Y2ScCu (P4mm)

This crystal was modelled from Y2ScZn (P4mm) by replacing Zn by Cu.

How was it computed?
The geometry is from r2SCAN (500 eV cutoff) under symmetry constraints. Values from PBEsol follow a separate relaxation.

Computing times, on virtual CPUs of a shared Intel Xeon server
Method | k-points | One run
r2SCAN | 11×11×5 | 96 s on 1 CPU
PBEsol | 11×11×5 | 59 s on 1 CPU
r2SCAN+SOC | 11×11×5 | 3.5 min on 1 CPU
HSEsol | 9×9×4 | 1.8 min on 4 CPUs
HSE06 | 9×9×4 | 2 min on 4 CPUs
One run is the wall time to compute the 4-atom cell from scratch, at fixed geometry with those k-points, plus any analysis of its bands, orbitals and charges, which differs between methods.

The plasma energy is the unscreened one, from the bands' slopes on the Fermi surface, which was sampled on a fine grid of its own, and not on the k-mesh. It is not the plasmon's energy, which is shifted by transitions between bands. Among metals that have been measured, Drude fits to optical data mostly come within 10% of such values for simple and noble metals. They are up to about 40% lower for transition metals and their compounds, and lower still for strongly correlated ones. The mean over directions is a root mean square, and can be far from the value in any one direction: here the values in the basal plane and along c differ by a factor of up to 1.7. The resistivity is only the part that phonons cause in a perfect, ordered crystal, by the Boltzmann equation with harmonic phonons and no thermal expansion. In tests, half of 74 compounds measured 1.1 to 2 times r2SCAN's value, or 1.2 to 2.1 times PBEsol's, in part from their defects. A quarter measured more, carbides often several times as much, and a few about a third less than was computed. With a mean free path under about 3 nm a real metal's resistivity begins to saturate. That is left out, and may be why PBEsol puts titanium's and vanadium's about 25% high. Vanadium's is 60% high in r2SCAN, which makes its coupling too strong. The mean over directions is the inverse of the mean conductivity, and is near a polycrystal's value.

Where are the atoms?
{"space_group": "P4mm (No. 99)", "abc_angstrom": [3.378, 3.378, 8.763], "angles": [90, 90, 90], "sites": [["Sc", "1a", 0, 0, 0.6117], ["Cu", "1b", 0.5, 0.5, 0.7702], ["Y", "1a", 0, 0, 0.9878], ["Y", "1b", 0.5, 0.5, 0.3153]]}

What is known of its stability?
At 0 K, r2SCAN finds no imaginary vibration in a supercell of 128 atoms.

What does the calculation predict?
Property | Method and value
Formation energy (eV/atom) | r2SCAN gives −0.078, PBEsol gives −0.072
Volume per atom (Å³) | r2SCAN gives 25.00, PBEsol gives 23.69
Resistivity from phonons at 300 K (mean over directions), in μΩ cm | PBEsol gives 75.1
Drude plasma energy (mean over directions), in eV | r2SCAN gives 3.32, PBEsol gives 3.41

It has no band gap in r2SCAN, and the states at the Fermi level are mainly Y d and Sc d. It has none in HSEsol or HSE06 either.